Relaxed structures: AgY

Films of AgY with (110) faces were cut to different thicknesses. Each has the bulk's composition, and bare surfaces. The in-plane lattice was held at the bulk's, and all atoms relaxed.

The (110) surface of AgY (Pm-3m), 7.6 Å film, relaxed in r2SCAN (VASP):
6
Lattice="3.6276 0 0 0 5.1303 0 0 0 18.0632" pbc="T T F"
Y 0 2.565 6.487
Ag 1.814 0 6.653
Y 0 0 9.032
Ag 1.814 2.565 9.032
Ag 1.814 0 11.41
Y 0 2.565 11.576

The (110) surface of AgY (Pm-3m), 7.6 Å film, relaxed in PBEsol (VASP):
6
Lattice="3.5832 0 0 0 5.0674 0 0 0 18.0632" pbc="T T F"
Y 0 2.534 6.512
Ag 1.792 0 6.677
Y 0 0 9.032
Ag 1.792 2.534 9.032
Ag 1.792 0 11.386
Y 0 2.534 11.551

The (110) surface of AgY (Pm-3m), 10.1 Å film, relaxed in r2SCAN (VASP):
8
Lattice="3.6276 0 0 0 5.1303 0 0 0 20.5948" pbc="T T F"
Y 0 2.565 6.448
Ag 1.814 0 6.694
Ag 1.814 2.565 8.877
Y 0 0 9.071
Y 0 2.565 11.524
Ag 1.814 0 11.718
Ag 1.814 2.565 13.901
Y 0 0 14.147

The (110) surface of AgY (Pm-3m), 10.1 Å film, relaxed in PBEsol (VASP):
8
Lattice="3.5832 0 0 0 5.0674 0 0 0 20.5948" pbc="T T F"
Y 0 2.534 6.473
Ag 1.792 0 6.741
Ag 1.792 2.534 8.871
Y 0 0 9.093
Y 0 2.534 11.502
Ag 1.792 0 11.724
Ag 1.792 2.534 13.854
Y 0 0 14.121

The (110) surface of AgY (Pm-3m), 12.7 Å film, relaxed in r2SCAN (VASP):
10
Lattice="3.6276 0 0 0 5.1303 0 0 0 23.1265" pbc="T T F"
Y 0 2.565 6.444
Ag 1.814 0 6.646
Ag 1.814 2.565 8.938
Y 0 0 9.034
Ag 1.814 0 11.563
Y 0 2.565 11.563
Y 0 0 14.093
Ag 1.814 2.565 14.188
Ag 1.814 0 16.48
Y 0 2.565 16.682

The (110) surface of AgY (Pm-3m), 12.7 Å film, relaxed in PBEsol (VASP):
10
Lattice="3.5832 0 0 0 5.0674 0 0 0 23.1265" pbc="T T F"
Y 0 2.534 6.498
Ag 1.792 0 6.715
Ag 1.792 2.534 8.961
Y 0 0 9.073
Ag 1.792 0 11.563
Y 0 2.534 11.563
Y 0 0 14.054
Ag 1.792 2.534 14.165
Ag 1.792 0 16.411
Y 0 2.534 16.628

The (110) surface of AgY (Pm-3m), 15.2 Å film, relaxed in r2SCAN (VASP):
12
Lattice="3.6276 0 0 0 5.1303 0 0 0 25.6581" pbc="T T F"
Y 0 2.565 6.424
Ag 1.814 0 6.647
Ag 1.814 2.565 8.887
Y 0 0 9.036
Y 0 2.565 11.53
Ag 1.814 0 11.632
Ag 1.814 2.565 14.026
Y 0 0 14.128
Y 0 2.565 16.622
Ag 1.814 0 16.771
Ag 1.814 2.565 19.011
Y 0 0 19.234

The (110) surface of AgY (Pm-3m), 15.2 Å film, relaxed in PBEsol (VASP):
12
Lattice="3.5832 0 0 0 5.0674 0 0 0 25.6581" pbc="T T F"
Y 0 2.534 6.478
Ag 1.792 0 6.726
Ag 1.792 2.534 8.906
Y 0 0 9.086
Y 0 2.534 11.534
Ag 1.792 0 11.664
Ag 1.792 2.534 13.994
Y 0 0 14.125
Y 0 2.534 16.572
Ag 1.792 0 16.753
Ag 1.792 2.534 18.932
Y 0 0 19.18
